Crystal record: Lu2FeIn3 (P63/mmc)

The starting structure is that of Lu2CoGa3 (P63/mmc), with Co replaced by Fe, and Ga replaced by In.

Method
VASP relaxed the atoms and the lattice in PBE, with PBE PAW potentials (Fe_pv, In_d, Lu_3), a 520 eV cutoff, Gaussian smearing of 0.1 eV and 3×3×4 k-points along the computed cell's own vectors. The spins are collinear and spin–orbit coupling is left out, so no moment has an orbital part. An atom's moment is the part within a sphere round it, so the atoms' moments needn't add up to the cell's. In a test, such moments on V to Ni lay typically 0.2 to 0.4 μB from measured ordered moments. In a test, a search of spin orders like the one below ended with antiparallel spins for three in four known antiferromagnets, and with parallel ones for seven in eight ferromagnets.

Computing times, on virtual CPUs of a shared server
Method | k-points | Work | Runs | Total CPU time
PBE (VASP) | 3×3×4 | 1 cell of 24 atoms, relaxed | 11 | 15 h
A total includes any relaxation, mostly from another method's geometry, and further runs for band edges, spin states, other properties or references, whose cells and meshes can differ.

The PBE formation energy is against the pure elements, each relaxed by the same method, and has no fitted corrections. In a test on known compounds, such values lay typically 0.05 eV per atom from measured enthalpies, and over 0.18 in one case of ten. It doesn't show whether the crystal is stable against other compounds.

Results
Net spin moment of the 24-atom cell: PBE gives 0.00 μB
Formation energy: PBE gives −0.246 eV/atom
Volume: PBE gives 23.20 Å³ per atom

In PBE the state given has antiparallel spins that cancel, and no gap or one of under 0.1 eV. Its spins started with sizes of 3 μB on Fe. The crystal was first relaxed from a start with parallel spins, and two other patterns of signs were then tried at that geometry. The lower lay 20 meV per atom of Fe below the first state, so it was relaxed in its turn and is the one given. The first had parallel spins, with a net moment of 8.43 μB for this cell. An order that wasn't tried may lie lower. The relaxation kept the symmetry of the atoms and their starting spins. Any distortions of under 0.02 Å were then averaged out.

Structure
The crystal is hexagonal (P63/mmc). Its 24-atom cell in extended XYZ format, in Å:
24
Lattice="9.5039 0 0 -4.7519 8.2306 0 0 0 7.1175" pbc="T T T"
Fe 4.752 2.744 3.011
Fe 4.752 2.744 0.547
Fe 0 5.487 4.106
Fe 0 5.487 6.57
In 2.508 1.448 3.782
In 4.752 5.334 6.894
In 6.996 1.448 6.894
In 6.996 1.448 3.782
In 4.752 5.334 3.782
In 2.244 6.782 3.335
In 0 2.896 3.335
In -2.244 6.782 3.335
In 2.508 1.448 6.894
In -2.244 6.782 0.223
In 2.244 6.782 0.223
In 0 2.896 0.223
Lu 0 0 5.338
Lu 0 0 1.779
Lu -2.191 4.222 5.338
Lu 0 8.017 5.338
Lu 2.191 4.222 5.338
Lu 6.943 4.008 1.779
Lu 4.752 0.214 1.779
Lu 2.561 4.008 1.779

Spin moments in μB, in the same order of atoms:
PBE: 2.35 2.35 −2.35 −2.35 −0.02 −0.02 −0.02 −0.02 −0.02 0.02 0.02 0.02 −0.02 0.02 0.02 0.02 −0.05 0.05 0.08 0.08 0.08 −0.08 −0.08 −0.08